Relaxed structures: ScGaO3

In ScGaO3, every Sc atom was replaced by Ti or In. Each began in the structure of ScGaO3, and the atoms and the lattice relaxed within its symmetry.

TiGaO3 (R3c), spin-polarized, relaxed in PBEsol (VASP):
{"group": "R3c", "cell": {"a": 5.095, "c": 13.622}, "sites": [["Ga", "6a", 0, 0, 0.3573], ["O", "18b", 0.0289, 0.3592, 0.4147], ["Ti", "6a", 0, 0, 0.1485]]}

InGaO3 (R3c), held on the lattice of ScGaO3, relaxed in PBEsol (VASP):
{"group": "R3c", "cell": {"a": 5.174, "c": 13.736}, "sites": [["Ga", "6a", 0, 0, 0.1466], ["In", "6a", 0, 0, 0.3646], ["O", "18b", 0.0175, 0.3908, 0.9129]]}
